Relaxed structures: Ir2Zn2Ga

In Ir2Zn2Ga, one Zn atom in 12 was replaced by Al, In or Sn. All runs used one cell of 30 atoms, in which the atoms and the lattice relaxed.

Ir2Zn2Ga (P4/mbm), relaxed in r2SCAN:
{"group": "P4/mbm", "cell": {"a": 6.288, "c": 3.867}, "sites": [["Ga", "2a", 0, 0, 0], ["Ir", "4g", 0.1449, 0.6449, 0], ["Zn", "4h", 0.1553, 0.3447, 0.5]]}

Ir2Zn2Ga (P4/mbm), relaxed in PBEsol:
{"group": "P4/mbm", "cell": {"a": 6.282, "c": 3.824}, "sites": [["Ga", "2a", 0, 0, 0], ["Ir", "4g", 0.1448, 0.6448, 0], ["Zn", "4h", 0.1551, 0.3449, 0.5]]}

Ir2Zn2Ga (P4/mbm), relaxed in HSE06:
{"group": "P4/mbm", "cell": {"a": 6.28, "c": 3.91}, "sites": [["Ga", "2a", 0, 0, 0], ["Ir", "4g", 0.1441, 0.6441, 0], ["Zn", "4h", 0.1568, 0.3432, 0.5]]}

Ir2Zn2Ga (P4/mbm), relaxed in HSE12s:
{"group": "P4/mbm", "cell": {"a": 6.272, "c": 3.905}, "sites": [["Ga", "2a", 0, 0, 0], ["Ir", "4g", 0.1444, 0.6444, 0], ["Zn", "4h", 0.1566, 0.3434, 0.5]]}

Al substituting for Zn in Ir2Zn2Ga (P4/mbm), 1 in 12, relaxed in r2SCAN:
{"group": "Amm2", "cell": {"a": 11.554, "b": 8.929, "c": 8.876}, "sites": [["Al", "2a", 0, 0, 0.8488], ["Ga", "4e", 0.5, 0.2476, 0.7531], ["Ga", "8f", 0.1688, 0.2435, 0.2443], ["Ir", "2b", 0.5, 0, 0.352], ["Ir", "2b", 0.5, 0, 0.643], ["Ir", "4c", 0.1644, 0, 0.6553], ["Ir", "4c", 0.1663, 0, 0.3619], ["Ir", "4e", 0.5, 0.146, 0.0044], ["Ir", "8f", 0.1645, 0.1463, 0.9916], ["Zn", "2a", 0, 0, 0.1577], ["Zn", "4c", 0.3308, 0, 0.1532], ["Zn", "4c", 0.336, 0, 0.8478], ["Zn", "4d", 0, 0.1542, 0.5012], ["Zn", "8f", 0.3335, 0.1547, 0.5002]]}

Al substituting for Zn in Ir2Zn2Ga (P4/mbm), 1 in 12, relaxed in PBEsol:
{"group": "Amm2", "cell": {"a": 11.413, "b": 8.921, "c": 8.878}, "sites": [["Al", "2a", 0, 0, 0.8473], ["Ga", "4e", 0.5, 0.2464, 0.7545], ["Ga", "8f", 0.1691, 0.243, 0.2437], ["Ir", "2b", 0.5, 0, 0.3506], ["Ir", "2b", 0.5, 0, 0.6416], ["Ir", "4c", 0.1657, 0, 0.6556], ["Ir", "4c", 0.1657, 0, 0.3624], ["Ir", "4e", 0.5, 0.1458, 0.0063], ["Ir", "8f", 0.1648, 0.1461, 0.9907], ["Zn", "2a", 0, 0, 0.1569], ["Zn", "4c", 0.33, 0, 0.1537], ["Zn", "4c", 0.337, 0, 0.848], ["Zn", "4d", 0, 0.1539, 0.5028], ["Zn", "8f", 0.3335, 0.1544, 0.4999]]}

Al substituting for Zn in Ir2Zn2Ga (P4/mbm), 1 in 12, relaxed in HSE06:
{"group": "Amm2", "cell": {"a": 11.684, "b": 8.915, "c": 8.859}, "sites": [["Al", "2a", 0, 0, 0.8486], ["Ga", "4e", 0.5, 0.2481, 0.7526], ["Ga", "8f", 0.1679, 0.2432, 0.2444], ["Ir", "2b", 0.5, 0, 0.3536], ["Ir", "2b", 0.5, 0, 0.6426], ["Ir", "4c", 0.1629, 0, 0.6553], ["Ir", "4c", 0.1664, 0, 0.3636], ["Ir", "4e", 0.5, 0.1457, 0.0037], ["Ir", "8f", 0.1642, 0.1457, 0.9913], ["Zn", "2a", 0, 0, 0.1589], ["Zn", "4c", 0.3312, 0, 0.1542], ["Zn", "4c", 0.3357, 0, 0.8465], ["Zn", "4d", 0, 0.156, 0.5006], ["Zn", "8f", 0.3335, 0.1565, 0.5001]]}

In substituting for Zn in Ir2Zn2Ga (P4/mbm), 1 in 12, relaxed in r2SCAN:
{"group": "Amm2", "cell": {"a": 11.726, "b": 8.884, "c": 8.929}, "sites": [["Ga", "4e", 0.5, 0.2493, 0.2489], ["Ga", "8f", 0.1756, 0.2476, 0.7527], ["In", "2a", 0, 0, 0.8445], ["Ir", "2b", 0.5, 0, 0.3558], ["Ir", "2b", 0.5, 0, 0.6454], ["Ir", "4c", 0.1685, 0, 0.3512], ["Ir", "4c", 0.1711, 0, 0.6387], ["Ir", "4e", 0.5, 0.1459, 0.9986], ["Ir", "8f", 0.1703, 0.1475, 0.0046], ["Zn", "2a", 0, 0, 0.1628], ["Zn", "4c", 0.3346, 0, 0.8466], ["Zn", "4c", 0.336, 0, 0.1537], ["Zn", "4d", 0, 0.1554, 0.4966], ["Zn", "8f", 0.3359, 0.1549, 0.4984]]}

In substituting for Zn in Ir2Zn2Ga (P4/mbm), 1 in 12, relaxed in PBEsol:
{"group": "Amm2", "cell": {"a": 11.57, "b": 8.874, "c": 8.931}, "sites": [["Ga", "4e", 0.5, 0.2488, 0.248], ["Ga", "8f", 0.177, 0.2467, 0.7538], ["In", "2a", 0, 0, 0.8439], ["Ir", "2b", 0.5, 0, 0.3561], ["Ir", "2b", 0.5, 0, 0.6461], ["Ir", "4c", 0.1685, 0, 0.3502], ["Ir", "4c", 0.1714, 0, 0.6379], ["Ir", "4e", 0.5, 0.1459, 0.9975], ["Ir", "8f", 0.1703, 0.1476, 0.0061], ["Zn", "2a", 0, 0, 0.1616], ["Zn", "4c", 0.3341, 0, 0.8467], ["Zn", "4c", 0.3364, 0, 0.1537], ["Zn", "4d", 0, 0.1548, 0.4966], ["Zn", "8f", 0.3359, 0.1544, 0.4979]]}

In substituting for Zn in Ir2Zn2Ga (P4/mbm), 1 in 12, relaxed in HSE06:
{"group": "Amm2", "cell": {"a": 11.846, "b": 8.88, "c": 8.908}, "sites": [["Ga", "4e", 0.5, 0.2495, 0.2493], ["Ga", "8f", 0.175, 0.2487, 0.7515], ["In", "2a", 0, 0, 0.8447], ["Ir", "2b", 0.5, 0, 0.3567], ["Ir", "2b", 0.5, 0, 0.6445], ["Ir", "4c", 0.1686, 0, 0.3533], ["Ir", "4c", 0.1701, 0, 0.6392], ["Ir", "4e", 0.5, 0.1456, 0.9991], ["Ir", "8f", 0.17, 0.147, 0.0028], ["Zn", "2a", 0, 0, 0.1641], ["Zn", "4c", 0.3349, 0, 0.8457], ["Zn", "4c", 0.3357, 0, 0.1544], ["Zn", "4d", 0, 0.1574, 0.4971], ["Zn", "8f", 0.3358, 0.1567, 0.4991]]}

Sn substituting for Zn in Ir2Zn2Ga (P4/mbm), 1 in 12, relaxed in r2SCAN:
{"group": "Amm2", "cell": {"a": 11.697, "b": 8.903, "c": 8.928}, "sites": [["Ga", "4e", 0.5, 0.2493, 0.7513], ["Ga", "8f", 0.1793, 0.2477, 0.2484], ["Ir", "2b", 0.5, 0, 0.3537], ["Ir", "2b", 0.5, 0, 0.6451], ["Ir", "4c", 0.1678, 0, 0.3554], ["Ir", "4c", 0.1698, 0, 0.6459], ["Ir", "4e", 0.5, 0.1464, 0.0017], ["Ir", "8f", 0.1692, 0.1486, 0.9987], ["Sn", "2a", 0, 0, 0.8475], ["Zn", "2a", 0, 0, 0.1667], ["Zn", "4c", 0.3341, 0, 0.1526], ["Zn", "4c", 0.3366, 0, 0.8484], ["Zn", "4d", 0, 0.1538, 0.4957], ["Zn", "8f", 0.3359, 0.1533, 0.4992]]}

Sn substituting for Zn in Ir2Zn2Ga (P4/mbm), 1 in 12, relaxed in PBEsol:
{"group": "Amm2", "cell": {"a": 11.546, "b": 8.893, "c": 8.93}, "sites": [["Ga", "4e", 0.5, 0.2491, 0.7513], ["Ga", "8f", 0.1814, 0.2484, 0.2493], ["Ir", "2b", 0.5, 0, 0.3532], ["Ir", "2b", 0.5, 0, 0.6449], ["Ir", "4c", 0.1677, 0, 0.3546], ["Ir", "4c", 0.1705, 0, 0.6451], ["Ir", "4e", 0.5, 0.1463, 0.0017], ["Ir", "8f", 0.1691, 0.1486, 0.9998], ["Sn", "2a", 0, 0, 0.8461], ["Zn", "2a", 0, 0, 0.1648], ["Zn", "4c", 0.3341, 0, 0.1528], ["Zn", "4c", 0.3364, 0, 0.8485], ["Zn", "4d", 0, 0.1535, 0.4962], ["Zn", "8f", 0.3359, 0.1529, 0.4985]]}

Sn substituting for Zn in Ir2Zn2Ga (P4/mbm), 1 in 12, relaxed in HSE06:
{"group": "Amm2", "cell": {"a": 11.807, "b": 8.898, "c": 8.906}, "sites": [["Ga", "4e", 0.5, 0.2495, 0.7512], ["Ga", "8f", 0.1784, 0.2468, 0.2474], ["Ir", "2b", 0.5, 0, 0.3544], ["Ir", "2b", 0.5, 0, 0.6449], ["Ir", "4c", 0.1681, 0, 0.3569], ["Ir", "4c", 0.1685, 0, 0.6472], ["Ir", "4e", 0.5, 0.1459, 0.0015], ["Ir", "8f", 0.1687, 0.1478, 0.9972], ["Sn", "2a", 0, 0, 0.8478], ["Zn", "2a", 0, 0, 0.1685], ["Zn", "4c", 0.3342, 0, 0.1534], ["Zn", "4c", 0.3367, 0, 0.847], ["Zn", "4d", 0, 0.1551, 0.4961], ["Zn", "8f", 0.3358, 0.1545, 0.4998]]}

Sn substituting for Zn in Ir2Zn2Ga (P4/mbm), 1 in 12, relaxed in HSE12s:
{"group": "Amm2", "cell": {"a": 11.804, "b": 8.884, "c": 8.891}, "sites": [["Ga", "4e", 0.5, 0.2495, 0.7511], ["Ga", "8f", 0.1778, 0.2465, 0.2473], ["Ir", "2b", 0.5, 0, 0.3541], ["Ir", "2b", 0.5, 0, 0.6448], ["Ir", "4c", 0.168, 0, 0.3573], ["Ir", "4c", 0.1682, 0, 0.6478], ["Ir", "4e", 0.5, 0.1459, 0.0015], ["Ir", "8f", 0.1685, 0.1479, 0.9969], ["Sn", "2a", 0, 0, 0.8479], ["Zn", "2a", 0, 0, 0.1686], ["Zn", "4c", 0.334, 0, 0.1535], ["Zn", "4c", 0.3367, 0, 0.8468], ["Zn", "4d", 0, 0.1551, 0.4963], ["Zn", "8f", 0.3358, 0.1546, 0.4999]]}
